Ru7Pt (Im-3m)

This crystal was modelled from Ru7Co (Im-3m; itself made from Fe7Co by substitution) by replacing Co by Pt.

PBEsol: plane-wave DFT (VASP), gave the structure
PET-OMat-S: machine-learned potential, relaxed for itself
PBE: plane-wave DFT (Quantum ESPRESSO), at the PBEsol geometry
LDA (VWN): all-electron DFT (FLEUR), at the PBEsol geometry

Computing times, on virtual CPUs of a shared server
Method | k-points | One run
PBEsol (VASP) | 10×10×10 | not given
PBE (Quantum ESPRESSO) | 10×10×10 | 5 min on 4 CPUs
LDA (VWN) (FLEUR) | 10×10×10 | not given
PET-OMat-S | n/a | under 1 s on 1 CPU
One run is the wall time to compute the 8-atom cell from scratch, at fixed geometry with those k-points, plus any analysis of its bands, orbitals and charges, which differs between methods.

A machine-learned potential finds that this structure, once disturbed, distorts and gains at least 569 meV per atom. The density of states is a broadened average over interpolated bands, and can be 20% or more from the value at the Fermi level itself. The spins were started parallel, and another order may lie lower.

data_Ru7Pt
_symmetry_space_group_name_H-M 'Im-3m'
_symmetry_Int_Tables_number 229
_cell_length_a 6.072
_cell_length_b 6.072
_cell_length_c 6.072
_cell_angle_alpha 90
_cell_angle_beta 90
_cell_angle_gamma 90
loop_
_atom_site_label
_atom_site_fract_x
_atom_site_fract_y
_atom_site_fract_z
Pt1 0 0 0
Ru1 0 0 0.5
Ru2 0.25 0.25 0.25

Formation energy (eV/atom): PBEsol gives 0.628, PET-OMat-S gives 0.588
Spin moment per atom (μB): PBEsol gives 0.42, PBE gives 0.59, LDA (VWN) gives 0.00
Volume per atom (Å³): PBEsol gives 14.00, PET-OMat-S gives 14.49
Density of states at E_F (states/eV per atom): PBEsol gives 1.88, PBE gives 1.62, LDA (VWN) gives 2.12

It has no band gap in PBEsol, and the states at the Fermi level are mainly Ru d.

At 0 K, PET-OMat-S finds it unstable against strain. In PBEsol it is unstable against its elements.